Crystal record: NbCo5PtAl (Amm2)

NbCo5PtAl was derived from MoCo5PtAl (Amm2; itself made from Co3Al by substitution) by replacing Mo by Nb.

We optimised the atoms and lattice with plane-wave PBEsol in VASP, keeping the symmetry.

Computing times, on virtual CPUs of a shared Intel Xeon server
Method | k-points | One run
PBEsol (VASP) | 9×8×8 | not given
PBEsol+DMFT (w2dynamics) | 8×8×8 | 12 min on 16 CPUs
One run is the wall time to compute the 8-atom cell from scratch, at fixed geometry with those k-points, plus any analysis of its bands, orbitals and charges, which differs between methods. DMFT's k-points and times are for primitive cells, which can have fewer atoms, and one run covers its bands and all the iterations of its loop.

The anisotropy is the energy with the spins across an axis, as a mean over such directions, less that with them along it. Here that axis is the orthorhombic axis of 8.86 Å. It is the spin-orbit part alone, with no dipolar or shape energy, for a perfectly ordered crystal at 0 K, from the magnetic force theorem on a finer k-mesh than the one listed (in the first method, 16×14×14). In tests on 17 metals, PBEsol gave the measured sign for 16, but came within a factor of two for only 10. Bulk NbCo5PtAl was computed with parallel spins. At its relaxed geometry under PBEsol, one antiparallel start ends within 15 meV per magnetic atom, so the true order is left open.

Property | PBEsol
Formation energy (eV/atom) | −0.235
Spin moment per atom (μB) | 0.53
Volume per atom (Å³) | 12.02
Magnetocrystalline anisotropy (positive for an easy axis), in meV/atom | 0.131
Magnetocrystalline anisotropy per volume (positive for an easy axis), in MJ/m³ | 1.75

It has no band gap in PBEsol, and the states at the Fermi level are mainly Co d. Dynamical mean-field theory (PBEsol+DMFT in w2dynamics; U = 7.3 eV and J = 0.88 eV on Co d; U = 3 eV and J = 0.48 eV on Nb d) describes the paramagnet at 600 K. Such results depend on U and J. The paramagnet is a Fermi liquid. It has a mass enhancement of 1.6 and no large unscreened d moment.

Orthorhombic, Amm2 (No. 38), with a = 4.090 Å, b = 5.302 Å, c = 8.864 Å
Al 2b (1/2, 0, 0.339)
Co 4e (1/2, 0.251, 0.077), 2b (1/2, 0, 0.846), 4d (0, 0.254, 0.416)
Nb 2a (0, 0, 0.665)
Pt 2a (0, 0, 0.165)